Relaxed structures: NiMoO4

Biaxial strain was applied to NiMoO4 in the (100) plane. Positive strain is tensile. The atoms and the rest of the lattice relaxed, so that the only stress is the imposed one.

NiMoO4 (C2/m), +0.8% biaxial strain in the (100) plane, spin-polarized, relaxed in HSE06:
{"group": "C2/m", "cell": {"a": 9.549, "b": 8.855, "c": 7.691, "beta": 114.42}, "sites": [["Mo", "4h", 0, 0.2167, 0.5], ["Mo", "4i", 0.2187, 0, 0.8617], ["Ni", "4g", 0, 0.1855, 0], ["Ni", "4i", 0.186, 0, 0.3437], ["O", "4i", 0.1503, 0, 0.0588], ["O", "4i", 0.1538, 0, 0.5905], ["O", "8j", 0.0006, 0.1505, 0.735], ["O", "8j", 0.1546, 0.3358, 0.5792], ["O", "8j", 0.1616, 0.347, 0.0777]]}

NiMoO4 (C2/m), +0.8% biaxial strain in the (100) plane, spin-polarized, relaxed in PBEsol:
{"group": "C2/m", "cell": {"a": 9.418, "b": 8.714, "c": 7.7, "beta": 114.62}, "sites": [["Mo", "4h", 0, 0.2159, 0.5], ["Mo", "4i", 0.2183, 0, 0.8629], ["Ni", "4g", 0, 0.1847, 0], ["Ni", "4i", 0.1861, 0, 0.344], ["O", "4i", 0.1503, 0, 0.0646], ["O", "4i", 0.1536, 0, 0.5879], ["O", "8j", 0.0006, 0.15, 0.7391], ["O", "8j", 0.1588, 0.3419, 0.0757], ["O", "8j", 0.1593, 0.3387, 0.5814]]}

NiMoO4 (C2/m), +0.8% biaxial strain in the (100) plane, spin-polarized, relaxed in r2SCAN:
{"group": "C2/m", "cell": {"a": 9.508, "b": 8.816, "c": 7.688, "beta": 114.4}, "sites": [["Mo", "4h", 0, 0.218, 0.5], ["Mo", "4i", 0.22, 0, 0.8625], ["Ni", "4g", 0, 0.1848, 0], ["Ni", "4i", 0.1855, 0, 0.3433], ["O", "4i", 0.1503, 0, 0.0612], ["O", "4i", 0.1546, 0, 0.5897], ["O", "8j", 0.0001, 0.1507, 0.7366], ["O", "8j", 0.1574, 0.3382, 0.581], ["O", "8j", 0.1594, 0.3439, 0.0762]]}

NiMoO4 (C2/m), +0.8% biaxial strain in the (100) plane, spin-polarized, relaxed in r2SCAN+rVV10:
{"group": "C2/m", "cell": {"a": 9.476, "b": 8.778, "c": 7.675, "beta": 114.5}, "sites": [["Mo", "4h", 0, 0.2176, 0.5], ["Mo", "4i", 0.2199, 0, 0.8629], ["Ni", "4g", 0, 0.1845, 0], ["Ni", "4i", 0.1852, 0, 0.3432], ["O", "4i", 0.151, 0, 0.0624], ["O", "4i", 0.1543, 0, 0.589], ["O", "8j", 0.0009, 0.1508, 0.7376], ["O", "8j", 0.1582, 0.3382, 0.5808], ["O", "8j", 0.1593, 0.3431, 0.0764]]}

NiMoO4 (C2/m), +1.6% biaxial strain in the (100) plane, spin-polarized, relaxed in HSE06:
{"group": "C2/m", "cell": {"a": 9.501, "b": 8.925, "c": 7.752, "beta": 114.83}, "sites": [["Mo", "4h", 0, 0.2152, 0.5], ["Mo", "4i", 0.2186, 0, 0.8619], ["Ni", "4g", 0, 0.185, 0], ["Ni", "4i", 0.1862, 0, 0.3442], ["O", "4i", 0.1506, 0, 0.0582], ["O", "4i", 0.1549, 0, 0.5917], ["O", "8j", 0.0003, 0.1497, 0.7339], ["O", "8j", 0.1552, 0.3342, 0.58], ["O", "8j", 0.1612, 0.3476, 0.0769]]}

NiMoO4 (C2/m), +1.6% biaxial strain in the (100) plane, spin-polarized, relaxed in PBEsol:
{"group": "C2/m", "cell": {"a": 9.372, "b": 8.784, "c": 7.761, "beta": 115.03}, "sites": [["Mo", "4h", 0, 0.2144, 0.5], ["Mo", "4i", 0.2183, 0, 0.8632], ["Ni", "4g", 0, 0.1841, 0], ["Ni", "4i", 0.1865, 0, 0.3445], ["O", "4i", 0.1508, 0, 0.0641], ["O", "4i", 0.1546, 0, 0.5891], ["O", "8j", 0.0004, 0.1493, 0.7381], ["O", "8j", 0.1585, 0.3424, 0.075], ["O", "8j", 0.1597, 0.3373, 0.582]]}

NiMoO4 (C2/m), +1.6% biaxial strain in the (100) plane, spin-polarized, relaxed in r2SCAN:
{"group": "C2/m", "cell": {"a": 9.462, "b": 8.886, "c": 7.749, "beta": 114.81}, "sites": [["Mo", "4h", 0, 0.2164, 0.5], ["Mo", "4i", 0.22, 0, 0.8628], ["Ni", "4g", 0, 0.1842, 0], ["Ni", "4i", 0.1858, 0, 0.3438], ["O", "4i", 0.1508, 0, 0.0608], ["O", "4i", 0.1557, 0, 0.5908], ["O", "8j", 0.0001, 0.15, 0.2643], ["O", "8j", 0.1579, 0.3367, 0.5816], ["O", "8j", 0.1591, 0.3445, 0.0755]]}

NiMoO4 (C2/m), +1.6% biaxial strain in the (100) plane, spin-polarized, relaxed in r2SCAN+rVV10:
{"group": "C2/m", "cell": {"a": 9.429, "b": 8.848, "c": 7.736, "beta": 114.92}, "sites": [["Mo", "4h", 0, 0.216, 0.5], ["Mo", "4i", 0.2199, 0, 0.8632], ["Ni", "4g", 0, 0.184, 0], ["Ni", "4i", 0.1856, 0, 0.3437], ["O", "4i", 0.1515, 0, 0.0621], ["O", "4i", 0.1554, 0, 0.5902], ["O", "8j", 0.0007, 0.1501, 0.7368], ["O", "8j", 0.1588, 0.3367, 0.5815], ["O", "8j", 0.159, 0.3437, 0.0755]]}

NiMoO4 (C2/m), +2.4% biaxial strain in the (100) plane, spin-polarized, relaxed in HSE06:
{"group": "C2/m", "cell": {"a": 9.458, "b": 8.995, "c": 7.813, "beta": 115.24}, "sites": [["Mo", "4h", 0, 0.2136, 0.5], ["Mo", "4i", 0.2187, 0, 0.8622], ["Ni", "4g", 0, 0.1843, 0], ["Ni", "4i", 0.1867, 0, 0.345], ["O", "4i", 0.1511, 0, 0.0577], ["O", "4i", 0.1559, 0, 0.5928], ["O", "8j", 0.0001, 0.1488, 0.733], ["O", "8j", 0.1558, 0.3324, 0.5807], ["O", "8j", 0.1607, 0.3482, 0.0761]]}

NiMoO4 (C2/m), +2.4% biaxial strain in the (100) plane, spin-polarized, relaxed in PBEsol:
{"group": "C2/m", "cell": {"a": 9.329, "b": 8.853, "c": 7.822, "beta": 115.43}, "sites": [["Mo", "4h", 0, 0.213, 0.5], ["Mo", "4i", 0.2184, 0, 0.8635], ["Ni", "4g", 0, 0.1835, 0], ["Ni", "4i", 0.187, 0, 0.3451], ["O", "4i", 0.1512, 0, 0.0636], ["O", "4i", 0.1557, 0, 0.5904], ["O", "8j", 0.0001, 0.1485, 0.7371], ["O", "8j", 0.1582, 0.343, 0.0743], ["O", "8j", 0.1602, 0.336, 0.5826]]}

NiMoO4 (C2/m), +2.4% biaxial strain in the (100) plane, spin-polarized, relaxed in r2SCAN:
{"group": "C2/m", "cell": {"a": 9.419, "b": 8.956, "c": 7.81, "beta": 115.22}, "sites": [["Mo", "4h", 0, 0.2149, 0.5], ["Mo", "4i", 0.22, 0, 0.863], ["Ni", "4g", 0, 0.1837, 0], ["Ni", "4i", 0.1863, 0, 0.3444], ["O", "4i", 0.1512, 0, 0.0603], ["O", "4i", 0.1567, 0, 0.592], ["O", "8j", 0.0003, 0.1492, 0.2653], ["O", "8j", 0.1585, 0.3352, 0.5823], ["O", "8j", 0.1588, 0.3451, 0.0747]]}

NiMoO4 (C2/m), +2.4% biaxial strain in the (100) plane, spin-polarized, relaxed in r2SCAN+rVV10:
{"group": "C2/m", "cell": {"a": 9.386, "b": 8.917, "c": 7.796, "beta": 115.34}, "sites": [["Mo", "4h", 0, 0.2145, 0.5], ["Mo", "4i", 0.2199, 0, 0.8636], ["Ni", "4g", 0, 0.1834, 0], ["Ni", "4i", 0.1861, 0, 0.3442], ["O", "4i", 0.152, 0, 0.0617], ["O", "4i", 0.1565, 0, 0.5914], ["O", "8j", 0.0005, 0.1493, 0.7358], ["O", "8j", 0.1587, 0.3443, 0.0747], ["O", "8j", 0.1593, 0.3352, 0.5822]]}

NiMoO4 (C2/m), +2.4% biaxial strain in the (100) plane, other dimensions held, spin-polarized, relaxed in HSE06:
{"group": "C2/m", "cell": {"a": 9.638, "b": 8.995, "c": 7.813, "beta": 114.52}, "sites": [["Mo", "4h", 0, 0.2159, 0.5], ["Mo", "4i", 0.2183, 0, 0.8606], ["Ni", "4g", 0, 0.185, 0], ["Ni", "4i", 0.1862, 0, 0.3448], ["O", "4i", 0.1485, 0, 0.0545], ["O", "4i", 0.1546, 0, 0.593], ["O", "8j", 0.0018, 0.1495, 0.2688], ["O", "8j", 0.1531, 0.3339, 0.5799], ["O", "8j", 0.1627, 0.349, 0.0778]]}

NiMoO4 (C2/m), +2.4% biaxial strain in the (100) plane, other dimensions held, spin-polarized, relaxed in PBEsol:
{"group": "C2/m", "cell": {"a": 9.505, "b": 8.853, "c": 7.822, "beta": 114.72}, "sites": [["Mo", "4h", 0, 0.215, 0.5], ["Mo", "4i", 0.2177, 0, 0.8616], ["Ni", "4g", 0, 0.1847, 0], ["Ni", "4i", 0.1867, 0, 0.3446], ["O", "4i", 0.1485, 0, 0.0603], ["O", "4i", 0.1538, 0, 0.5898], ["O", "8j", 0.0013, 0.1488, 0.2643], ["O", "8j", 0.1576, 0.337, 0.5817], ["O", "8j", 0.1601, 0.344, 0.076]]}

NiMoO4 (C2/m), +2.4% biaxial strain in the (100) plane, other dimensions held, spin-polarized, relaxed in r2SCAN:
{"group": "C2/m", "cell": {"a": 9.594, "b": 8.956, "c": 7.81, "beta": 114.49}, "sites": [["Mo", "4h", 0, 0.2171, 0.5], ["Mo", "4i", 0.2195, 0, 0.8613], ["Ni", "4g", 0, 0.1846, 0], ["Ni", "4i", 0.186, 0, 0.344], ["O", "4i", 0.1487, 0, 0.0572], ["O", "4i", 0.1553, 0, 0.5919], ["O", "8j", 0.0021, 0.1497, 0.2669], ["O", "8j", 0.1558, 0.3364, 0.5815], ["O", "8j", 0.1606, 0.346, 0.0764]]}

NiMoO4 (C2/m), +2.4% biaxial strain in the (100) plane, other dimensions held, spin-polarized, relaxed in r2SCAN+rVV10:
{"group": "C2/m", "cell": {"a": 9.561, "b": 8.917, "c": 7.796, "beta": 114.55}, "sites": [["Mo", "4h", 0, 0.2167, 0.5], ["Mo", "4i", 0.2192, 0, 0.8616], ["Ni", "4g", 0, 0.1846, 0], ["Ni", "4i", 0.1859, 0, 0.3437], ["O", "4i", 0.1493, 0, 0.0584], ["O", "4i", 0.1549, 0, 0.5911], ["O", "8j", 0.0012, 0.1498, 0.2658], ["O", "8j", 0.1566, 0.3364, 0.5814], ["O", "8j", 0.1605, 0.3452, 0.0766]]}
